Relaxed structures: BaAs2Te2Se6

Films of BaAs2Te2Se6 with (110) faces were cut to different thicknesses. Each has the bulk's composition, and bare surfaces. Indices refer to the conventional cell of the ordered crystal (P-1). The in-plane lattice was held at the bulk's, and all atoms relaxed.

BaAs2Te2Se6 (P-1), relaxed in PBEsol:
{"group": "P-1", "cell": {"a": 5.482, "b": 7.169, "c": 8.623, "alpha": 85.76, "beta": 72.54, "gamma": 85.96}, "sites": [["As", "2i", 0.436, 0.5793, 0.2068], ["Ba", "1a", 0, 0, 0], ["Se", "2i", 0.0079, 0.3311, 0.6904], ["Se", "2i", 0.3432, 0.7979, 0.6411], ["Se", "2i", 0.4349, 0.2598, 0.0639], ["Te", "2i", 0.3056, 0.9329, 0.3627]]}

BaAs2Te2Se6 (P-1), relaxed in r2SCAN:
{"group": "P-1", "cell": {"a": 5.727, "b": 7.332, "c": 8.786, "alpha": 87.53, "beta": 71.55, "gamma": 87.08}, "sites": [["As", "2i", 0.4354, 0.5906, 0.2017], ["Ba", "1a", 0, 0, 0], ["Se", "2i", 0.0115, 0.6799, 0.3053], ["Se", "2i", 0.3348, 0.8017, 0.6321], ["Se", "2i", 0.4328, 0.264, 0.0611], ["Te", "2i", 0.3139, 0.9348, 0.3646]]}

The (110) surface of BaAs2Te2Se6 (P-1), 4.3 Å film, relaxed in HSE06:
11
Lattice="9.0572 -0.1544 0 -1.2986 8.6175 0 0 0 15.9292" pbc="T T F"
Se 7.567 7.079 6.586
Te 1.201 2.361 6.746
Se 0.311 4.669 7.033
Se 4.4 4.818 6.956
As 7.884 0.331 7.82
Ba 1.977 7.303 7.965
As 6.426 5.502 8.109
Se 4.942 1.319 8.896
Se 0.853 1.17 8.973
Te 4.052 3.626 9.184
Se 5.445 7.371 9.343

The (110) surface of BaAs2Te2Se6 (P-1), 4.3 Å film, relaxed in PBEsol:
11
Lattice="8.7116 -0.0005 0 -1.1028 8.5522 0 0 0 15.9292" pbc="T T F"
Se 7.537 7.226 6.596
Se 4.247 4.922 6.73
Te 1.161 2.295 6.936
Se 0.31 4.661 7.135
As 7.598 0.489 7.943
As 6.269 5.557 7.986
Ba 2.027 7.299 7.965
Se 4.846 1.385 8.794
Te 3.995 3.751 8.993
Se 0.909 1.124 9.199
Se 5.228 7.372 9.333

The (110) surface of BaAs2Te2Se6 (P-1), 4.3 Å film, relaxed in r2SCAN:
11
Lattice="9.0677 -0.1544 0 -1.299 8.6913 0 0 0 15.9292" pbc="T T F"
Se 7.628 7.155 6.6
Te 1.197 2.365 6.807
Se 4.371 4.892 6.882
Se 0.307 4.673 7.109
As 7.944 0.331 7.834
Ba 1.98 7.366 7.965
As 6.383 5.554 8.095
Se 4.952 1.367 8.82
Se 0.889 1.147 9.047
Te 4.063 3.675 9.123
Se 5.4 7.421 9.329

The (110) surface of BaAs2Te2Se6 (P-1), 8.6 Å film, relaxed in HSE06:
22
Lattice="9.0572 -0.1544 0 -1.2986 8.6175 0 0 0 20.25" pbc="T T F"
Se 7.718 7.313 6.485
Te 1.245 2.481 6.638
Se 4.474 5.158 6.65
Se 0.345 4.761 6.808
As 8.222 0.646 7.643
As 6.394 5.76 7.935
Ba 2.078 7.307 8.165
Se 5.07 1.688 8.495
Se 1.102 1.376 8.946
Te 3.988 3.922 8.982
Se 5.437 7.574 9.217
Se 1.793 5.717 11.033
Te 4.54 0.751 11.268
Se 7.427 3.296 11.304
Se 3.459 2.985 11.755
Ba 5.152 5.984 12.085
As 0.836 7.53 12.315
As 0.307 4.027 12.607
Se 8.183 -0.088 13.442
Te 7.283 2.192 13.612
Se 2.756 8.132 13.6
Se -0.488 5.978 13.765

The (110) surface of BaAs2Te2Se6 (P-1), 8.6 Å film, relaxed in PBEsol:
22
Lattice="8.7116 -0.0005 0 -1.1028 8.5522 0 0 0 20.25" pbc="T T F"
Se 4.421 5.119 6.579
Se 7.627 7.335 6.564
Te 1.278 2.422 6.938
Se 0.311 4.725 7.065
As 7.885 0.671 7.856
As 6.3 5.689 7.947
Ba 2.11 7.277 8.118
Se 4.951 1.664 8.579
Te 3.896 3.987 9.005
Se 1.113 1.227 9.222
Se 5.268 7.543 9.272
Se 7.172 3.567 11.028
Se 1.914 5.803 10.978
Te 4.389 0.807 11.245
Se 3.334 3.129 11.671
Ba 5.073 6.069 12.132
As 0.883 7.656 12.303
As 0.4 4.122 12.394
Se 7.974 0.069 13.185
Te 7.007 2.372 13.312
Se -0.445 6.01 13.686
Se 2.762 8.226 13.671

The (110) surface of BaAs2Te2Se6 (P-1), 8.6 Å film, relaxed in r2SCAN:
22
Lattice="9.0677 -0.1544 0 -1.299 8.6913 0 0 0 20.25" pbc="T T F"
Se 7.76 7.358 6.53
Se 4.464 5.208 6.645
Te 1.285 2.493 6.769
Se 0.319 4.745 6.943
As 8.279 0.62 7.693
As 6.363 5.793 7.978
Ba 2.066 7.382 8.142
Se 5.083 1.716 8.497
Te 3.985 3.952 9.017
Se 1.116 1.32 9.072
Se 5.418 7.613 9.267
Se 1.822 5.792 10.983
Te 4.555 0.763 11.233
Se 7.423 3.394 11.178
Se 3.456 2.998 11.753
Ba 5.174 6.023 12.108
As 0.877 7.613 12.272
As 0.26 4.094 12.557
Se 8.22 -0.031 13.307
Te 7.254 2.221 13.481
Se 2.776 8.197 13.605
Se -0.52 6.048 13.72

The (110) surface of BaAs2Te2Se6 (P-1), 13.0 Å film, relaxed in HSE06:
33
Lattice="9.0572 -0.1544 0 -1.2986 8.6175 0 0 0 24.5709" pbc="T T F"
Se 7.638 7.244 6.391
Se 4.415 5.083 6.489
Te 1.168 2.402 6.564
Se 0.238 4.679 6.749
As 8.107 0.521 7.613
As 6.323 5.654 7.818
Ba 1.99 7.193 7.952
Se 4.938 1.642 8.392
Se 1.017 1.279 8.862
Te 3.932 3.923 8.859
Se 5.374 7.473 9.126
Se 7.51 3.682 10.976
Se 1.947 5.882 10.967
Te 4.635 0.878 11.154
Se 3.468 3.048 11.645
As 1.202 7.846 12.125
Ba 5.253 5.988 12.285
As 0.247 4.284 12.446
Se 8.336 0.31 12.926
Te 7.169 2.48 13.417
Se -0.498 6.248 13.604
Se 2.996 8.293 13.595
Se 5.131 4.503 15.445
Se 1.73 2.234 15.709
Te 6.574 8.053 15.711
Se 6.866 1.716 16.179
Ba -0.542 4.937 16.619
As 4.183 6.322 16.753
As 3.697 2.837 16.958
Se 1.211 7.45 17.822
Te 1.579 1.11 18.007
Se 6.091 6.892 18.082
Se 2.868 4.732 18.18

The (110) surface of BaAs2Te2Se6 (P-1), 13.0 Å film, relaxed in PBEsol:
33
Lattice="8.7116 -0.0005 0 -1.1028 8.5522 0 0 0 24.5709" pbc="T T F"
Se 4.39 5.102 6.546
Se 7.594 7.323 6.586
Te 1.241 2.398 7.026
Se 0.25 4.694 7.138
As 7.835 0.615 7.917
As 6.257 5.647 7.952
Ba 2.07 7.257 8.065
Se 4.891 1.662 8.561
Te 3.88 4.005 8.994
Se 1.053 1.177 9.299
Se 5.211 7.5 9.292
Se 7.31 3.815 10.848
Se 2.009 5.885 10.98
Te 4.522 0.913 11.241
Se 3.335 3.161 11.671
As 1.213 7.85 12.212
Ba 5.156 6.046 12.285
As 0.387 4.244 12.359
Se 8.08 0.38 12.9
Te 6.892 2.628 13.33
Se -0.409 6.209 13.59
Se 3.001 8.278 13.723
Se 1.65 2.365 15.271
Se 5.101 4.593 15.279
Te 6.431 8.088 15.577
Se 6.523 1.878 16.01
Ba -0.47 4.836 16.506
As 4.055 6.446 16.619
As 3.579 2.925 16.654
Se 1.35 7.399 17.432
Te 1.461 1.143 17.545
Se 2.718 4.77 17.985
Se 5.922 6.991 18.025

The (110) surface of BaAs2Te2Se6 (P-1), 13.0 Å film, relaxed in r2SCAN:
33
Lattice="9.0677 -0.1544 0 -1.299 8.6913 0 0 0 24.5709" pbc="T T F"
Se 4.41 5.176 6.52
Se 7.711 7.317 6.49
Te 1.225 2.442 6.761
Se 0.236 4.689 6.955
As 8.207 0.531 7.703
As 6.29 5.717 7.908
Ba 2.007 7.309 7.998
Se 4.996 1.696 8.422
Te 3.946 3.966 8.922
Se 1.063 1.248 9.056
Se 5.36 7.538 9.219
Se 7.524 3.724 10.944
Se 1.955 5.936 10.966
Te 4.659 0.889 11.161
Se 3.467 3.062 11.669
As 1.215 7.909 12.13
Ba 5.26 6.04 12.285
As 0.236 4.325 12.441
Se 8.351 0.327 12.901
Te 7.16 2.5 13.41
Se -0.504 6.299 13.605
Se 2.996 8.356 13.627
Se 5.16 4.542 15.352
Se 1.688 2.295 15.515
Te 6.573 8.113 15.648
Se 6.822 1.693 16.149
Ba -0.555 4.926 16.573
As 4.229 6.362 16.663
As 3.612 2.858 16.868
Se 1.216 7.545 17.616
Te 1.526 1.101 17.81
Se 2.808 4.763 18.081
Se 6.109 6.904 18.051
